Relaxed structures: PdPtNi2Ge2

In PdPtNi2Ge2, one Ge atom in 8 (next to 4 Ni, 1 Pd and 4 Pt) was replaced by Si or Ga. All runs used one cell of 24 atoms, in which the atoms and the lattice relaxed.

Si substituting for Ge (next to 4 Ni, 1 Pd and 4 Pt) in PdPtNi2Ge2 (P4mm), 1 in 8, relaxed in r2SCAN:
{"group": "I4mm", "cell": {"a": 7.228, "c": 12.324}, "sites": [["Ge", "2a", 0, 0, 0.6234], ["Ge", "4b", 0, 0.5, 0.1238], ["Ge", "8c", 0.2494, 0.2494, 0.8777], ["Ni", "8d", 0, 0.2467, 0.0023], ["Ni", "8d", 0, 0.2501, 0.5002], ["Pd", "2a", 0, 0, 0.3152], ["Pd", "2a", 0, 0, 0.8194], ["Pd", "4b", 0, 0.5, 0.3212], ["Pt", "8c", 0.2439, 0.2439, 0.1781], ["Si", "2a", 0, 0, 0.1221]]}

Si substituting for Ge (next to 4 Ni, 1 Pd and 4 Pt) in PdPtNi2Ge2 (P4mm), 1 in 8, relaxed in PBEsol:
{"group": "I4mm", "cell": {"a": 7.181, "c": 12.319}, "sites": [["Ge", "2a", 0, 0, 0.624], ["Ge", "4b", 0, 0.5, 0.1242], ["Ge", "8c", 0.2494, 0.2494, 0.8772], ["Ni", "8d", 0, 0.2469, 0.0022], ["Ni", "8d", 0, 0.2501, 0.5001], ["Pd", "2a", 0, 0, 0.3155], ["Pd", "2a", 0, 0, 0.8196], ["Pd", "4b", 0, 0.5, 0.3212], ["Pt", "8c", 0.2443, 0.2443, 0.1782], ["Si", "2a", 0, 0, 0.1225]]}

Si substituting for Ge (next to 4 Ni, 1 Pd and 4 Pt) in PdPtNi2Ge2 (P4mm), 1 in 8, relaxed in r2SCAN+SOC:
{"group": "I4mm", "cell": {"a": 7.227, "c": 12.319}, "sites": [["Ge", "2a", 0, 0, 0.6235], ["Ge", "4b", 0, 0.5, 0.1239], ["Ge", "8c", 0.2495, 0.2495, 0.8776], ["Ni", "8d", 0, 0.2467, 0.0023], ["Ni", "8d", 0, 0.2501, 0.5003], ["Pd", "2a", 0, 0, 0.3152], ["Pd", "2a", 0, 0, 0.8194], ["Pd", "4b", 0, 0.5, 0.3213], ["Pt", "8c", 0.2439, 0.2439, 0.1779], ["Si", "2a", 0, 0, 0.1222]]}

Si substituting for Ge (next to 4 Ni, 1 Pd and 4 Pt) in PdPtNi2Ge2 (P4mm), 1 in 8, relaxed in HSE06:
{"group": "I4mm", "cell": {"a": 7.187, "c": 12.349}, "sites": [["Ge", "2a", 0, 0, 0.6226], ["Ge", "4b", 0, 0.5, 0.1231], ["Ge", "8c", 0.2493, 0.2493, 0.8784], ["Ni", "8d", 0, 0.2467, 0.0027], ["Ni", "8d", 0, 0.2503, 0.5001], ["Pd", "2a", 0, 0, 0.314], ["Pd", "2a", 0, 0, 0.818], ["Pd", "4b", 0, 0.5, 0.3197], ["Pt", "8c", 0.2448, 0.2448, 0.1791], ["Si", "2a", 0, 0, 0.1215]]}

Ga substituting for Ge (next to 4 Ni, 1 Pd and 4 Pt) in PdPtNi2Ge2 (P4mm), 1 in 8, relaxed in r2SCAN:
{"group": "I4mm", "cell": {"a": 7.223, "c": 12.415}, "sites": [["Ga", "2a", 0, 0, 0.126], ["Ge", "2a", 0, 0, 0.6241], ["Ge", "4b", 0, 0.5, 0.1228], ["Ge", "8c", 0.2498, 0.2498, 0.3774], ["Ni", "8d", 0, 0.2497, 0.5005], ["Ni", "8d", 0, 0.2509, 0.9991], ["Pd", "2a", 0, 0, 0.3238], ["Pd", "2a", 0, 0, 0.8209], ["Pd", "4b", 0, 0.5, 0.3193], ["Pt", "8c", 0.2496, 0.2496, 0.179]]}

Ga substituting for Ge (next to 4 Ni, 1 Pd and 4 Pt) in PdPtNi2Ge2 (P4mm), 1 in 8, relaxed in PBEsol:
{"group": "I4mm", "cell": {"a": 7.176, "c": 12.409}, "sites": [["Ga", "2a", 0, 0, 0.1261], ["Ge", "2a", 0, 0, 0.6245], ["Ge", "4b", 0, 0.5, 0.1232], ["Ge", "8c", 0.2498, 0.2498, 0.377], ["Ni", "8d", 0, 0.2496, 0.5004], ["Ni", "8d", 0, 0.2509, 0.9991], ["Pd", "2a", 0, 0, 0.3236], ["Pd", "2a", 0, 0, 0.8208], ["Pd", "4b", 0, 0.5, 0.3194], ["Pt", "8c", 0.2498, 0.2498, 0.1792]]}

Ga substituting for Ge (next to 4 Ni, 1 Pd and 4 Pt) in PdPtNi2Ge2 (P4mm), 1 in 8, relaxed in r2SCAN+SOC:
{"group": "I4mm", "cell": {"a": 7.224, "c": 12.406}, "sites": [["Ga", "2a", 0, 0, 0.126], ["Ge", "2a", 0, 0, 0.6242], ["Ge", "4b", 0, 0.5, 0.1229], ["Ge", "8c", 0.2499, 0.2499, 0.3773], ["Ni", "8d", 0, 0.2497, 0.5005], ["Ni", "8d", 0, 0.2509, 0.9992], ["Pd", "2a", 0, 0, 0.3238], ["Pd", "2a", 0, 0, 0.8209], ["Pd", "4b", 0, 0.5, 0.3194], ["Pt", "8c", 0.2496, 0.2496, 0.1788]]}

Ga substituting for Ge (next to 4 Ni, 1 Pd and 4 Pt) in PdPtNi2Ge2 (P4mm), 1 in 8, relaxed in HSE06:
{"group": "I4mm", "cell": {"a": 7.182, "c": 12.454}, "sites": [["Ga", "2a", 0, 0, 0.1256], ["Ge", "2a", 0, 0, 0.6232], ["Ge", "4b", 0, 0.5, 0.122], ["Ge", "8c", 0.25, 0.25, 0.3782], ["Ni", "8d", 0, 0.2497, 0.5005], ["Ni", "8d", 0, 0.2511, 0.9992], ["Pd", "2a", 0, 0, 0.3227], ["Pd", "2a", 0, 0, 0.8196], ["Pd", "4b", 0, 0.5, 0.3178], ["Pt", "8c", 0.2494, 0.2494, 0.6802]]}
